Relaxed structures: HfTaSe3Te

The amount of Y in HfTaSe3Te was varied, by putting it in place of one Hf atom (next to 6 Se) in cells of 48 and 24 atoms. In each cell the atoms and the lattice relaxed.

Y substituting for Hf (next to 6 Se) in HfTaSe3Te (Pm), 12.5% Y, relaxed in r2SCAN+D3(BJ) (doubtful: the cells may differ in a second way, such as a distortion that only some of them made, so their differences needn't come from the stated change):
48
Lattice="-6.4162 -7.3363 0.0437 -6.4162 7.3363 0.0437 6.5019 0 -12.8269" pbc="T T T"
Ta 0.075 -7.122 -12.719
Ta 0.082 -3.514 -12.687
Hf -3.218 -1.834 -12.71
Y 3.372 -1.834 -12.747
Ta 0.082 -0.154 -12.687
Hf -3.132 1.828 -12.685
Hf 3.284 1.84 -12.729
Ta 0.075 3.453 -12.719
Se 2.19 3.64 -11.151
Se -0.739 5.502 -11.227
Se -0.967 -5.482 -11.111
Se 2.107 -3.728 -11.129
Se -1.013 -1.834 -11.084
Se -4.227 0.028 -11.108
Se 2.107 0.06 -11.129
Se -0.967 1.814 -11.111
Se -2.026 -3.71 -8.118
Se -5.293 -1.834 -8.112
Se -2.026 0.042 -8.118
Se -5.332 1.757 -8.088
Se 1.085 1.911 -8.132
Se -2.045 3.701 -8.089
Se 0.966 -1.834 -7.98
Se -8.461 -0.033 -8.045
Hf -3.169 -5.517 -6.587
Hf -3.09 -1.834 -6.593
Hf -3.169 1.849 -6.587
Hf -3.248 5.502 -6.592
Ta -6.361 -3.527 -6.496
Ta -6.361 -0.141 -6.496
Ta 0.024 0.24 -6.543
Ta -6.393 3.428 -6.499
Te -0.944 -1.834 -4.787
Te -4.23 -3.647 -4.688
Te -4.23 -0.021 -4.688
Te 2.138 0.022 -4.703
Te -1.02 1.903 -4.675
Te -4.278 3.646 -4.659
Te -7.459 -1.834 -4.625
Te -7.437 1.765 -4.632
Se -5.357 -5.428 -1.472
Se -5.472 -1.834 -1.53
Se -2 0.135 -1.548
Se -5.357 1.76 -1.472
Se -8.416 3.533 -1.504
Se -8.526 -3.646 -1.414
Se -8.526 -0.022 -1.414
Se -5.434 5.502 -1.391

Y substituting for Hf (next to 6 Se) in HfTaSe3Te (Pm), 12.5% Y, relaxed in PBE+D3(BJ):
48
Lattice="-6.32 -7.2444 0.0102 -6.32 7.2444 0.0102 6.34 0 -12.4655" pbc="T T T"
Ta 0.008 -3.622 -12.383
Hf -3.143 -1.811 -12.389
Y 3.181 -1.811 -12.394
Ta -6.289 0.011 -12.404
Ta 0.008 0 -12.383
Hf -3.141 1.808 -12.39
Hf 3.179 1.814 -12.4
Ta 0.031 3.611 -12.414
Se -1.007 -5.453 -10.8
Se -1.008 -1.811 -10.787
Se -4.231 -0.003 -10.781
Se -1.007 1.831 -10.8
Se 2.089 3.625 -10.791
Se -0.867 5.433 -10.784
Se 2.007 -3.711 -10.749
Se 2.007 0.089 -10.749
Se -2.037 -3.63 -7.983
Se -5.282 -1.811 -7.96
Se -8.359 -0.008 -7.965
Se -2.037 0.008 -7.983
Se 1.018 1.835 -7.954
Se -2.039 3.63 -7.975
Se 0.991 -1.811 -7.927
Se -5.302 1.787 -7.944
Hf -3.148 -5.435 -6.419
Ta 0.007 -3.681 -6.371
Hf -3.128 -1.811 -6.416
Ta -6.304 -0.048 -6.357
Ta 0.007 0.059 -6.371
Hf -3.148 1.813 -6.419
Ta 0.016 3.671 -6.367
Hf -3.171 5.433 -6.426
Te -4.221 -3.617 -4.481
Te -7.367 -1.811 -4.479
Te -1.015 -1.811 -4.516
Te -4.221 -0.005 -4.481
Te 2.086 0.005 -4.49
Te -7.35 1.788 -4.487
Te -1.03 1.834 -4.497
Te -4.234 3.618 -4.48
Se -5.421 -1.811 -1.553
Se -1.994 0.084 -1.59
Se -8.314 3.538 -1.58
Se -5.291 -5.411 -1.532
Se -8.392 -3.618 -1.536
Se -8.392 -0.004 -1.536
Se -5.291 1.789 -1.532
Se -5.293 5.433 -1.539

Y substituting for Hf (next to 6 Se) in HfTaSe3Te (Pm), 25% Y, relaxed in r2SCAN+D3(BJ):
24
Lattice="0 7.3906 0 -6.4597 -3.6953 0.0151 -0.0293 3.6953 12.6804" pbc="T T T"
Ta -6.459 0.001 0.081
Hf -3.23 1.848 0.077
Ta -6.459 3.695 0.081
Y -3.231 5.543 0.079
Se -1.034 1.848 1.618
Se -0.942 5.543 1.641
Se -4.419 0.083 1.672
Se -4.419 3.612 1.672
Se -2.109 3.695 4.628
Se -2.109 7.391 4.628
Se -5.453 1.848 4.679
Se -5.453 5.543 4.672
Hf -3.243 1.848 6.137
Hf -3.246 5.543 6.132
Ta -6.471 0 6.209
Ta -6.471 3.695 6.209
Te -4.344 -0.001 8.034
Te -1.074 1.848 8.016
Te -4.344 3.696 8.034
Te -1.074 5.543 8.012
Se -5.544 1.848 11.183
Se -2.074 3.776 11.158
Se -5.452 5.543 11.207
Se -2.074 7.31 11.158

Y substituting for Hf (next to 6 Se) in HfTaSe3Te (Pm), 25% Y, relaxed in PBE+D3(BJ):
24
Lattice="0 7.2986 0 -6.3733 -3.6493 0.0106 -0.0207 3.6493 12.3841" pbc="T T T"
Hf -3.188 1.825 0.063
Ta 0 3.65 0.052
Y -3.189 5.474 0.066
Ta 0 7.298 0.052
Se -1.023 1.825 1.639
Se -4.356 0.077 1.692
Se -4.356 3.572 1.692
Se -0.938 5.474 1.663
Se -5.372 1.825 4.502
Se -2.077 3.648 4.456
Se -5.373 5.474 4.497
Se -2.077 7.3 4.456
Hf -3.194 1.825 6.006
Hf -3.196 5.474 6
Ta -6.38 0.001 6.066
Ta -6.38 3.648 6.066
Te -4.281 -0.001 7.93
Te -1.056 1.825 7.913
Te -4.281 3.65 7.93
Te -1.056 5.474 7.91
Se -5.452 1.825 10.835
Se -2.046 3.722 10.812
Se -2.046 7.226 10.812
Se -5.37 5.474 10.86
